Tetragonal CsMgAs from first principles

The starting structure is a calculated one, made by putting other elements into a structure from the Materials Project or the Crystallography Open Database and relaxing it with the learned potential PET-OMat.

Method
r2SCAN: meta-GGA DFT (VASP), gave the structure
HSE06: hybrid DFT (VASP), at the r2SCAN geometry

Computing times, on virtual CPUs of a shared Intel Xeon server
Method | k-points | One run
r2SCAN (VASP) | 5×5×3 | not given
rSCAN (GPAW) | 5×5×3 | 79 s on 2 CPUs
HSE06 (VASP) | 3×3×2 | not given
N12-SX (VASP) | 3×3×2 | not given
One run is the wall time to compute the 6-atom cell from scratch, at fixed geometry with those k-points, plus any analysis of its bands, orbitals and charges, which differs between methods.

A mobility here is the drift mobility that phonons alone allow, with no impurities, defects or alloy disorder; a Hall mobility can be 0.6 to 2 times that. It is from the Boltzmann equation at the r2SCAN geometry, with bands fitted to a separate HSE06 run and spin–orbit coupling added. The phonons and couplings are PBEsol's, as the program for them takes no meta-GGA. The phonons are adjusted to match the speeds of sound and zone-centre vibrations of r2SCAN (VASP), and PBEsol's permittivity is lowered by a rule tuned to measured ones. In tests with r2SCAN the mobility was 0.7 to 1.2 times the highest measured one for the purest crystals (Si, Ge, GaAs and InP). Across 33 crystals this ratio was typically 1.3, as it was with PBEsol, and between 0.8 and 5 in four cases out of five. A change of under about 10% can be numerical.

Structure
The crystal is tetragonal (P4/nmm). Its primitive cell in POSCAR format:
CsMgAs
1.0
4.6347 0 0
0 4.6347 0
0 0 8.688
Mg As Cs
2 2 2
Direct
0 0 0
0.5 0.5 0
0.5 0 0.8347
0 0.5 0.1653
0.5 0 0.3549
0 0.5 0.6451

Stability
At 0 K, r2SCAN finds no imaginary vibration at the zone centre.

Properties
Band gap (eV): r2SCAN gives 1.57, HSE06 gives 1.88
Formation energy (eV/atom): r2SCAN gives −0.837
Volume per atom (Å³): r2SCAN gives 31.10
Electron mobility at 300 K (mean over directions), in cm²/(V s): r2SCAN gives 87

In r2SCAN the valence edge is mainly As p; the conduction edge is mainly Cs d and Mg s. BEEF-vdW typically makes a semiconductor's gap 0.9 eV too narrow. BEEF-vdW in the program VASP disagrees on the band gap, giving 1.09 eV.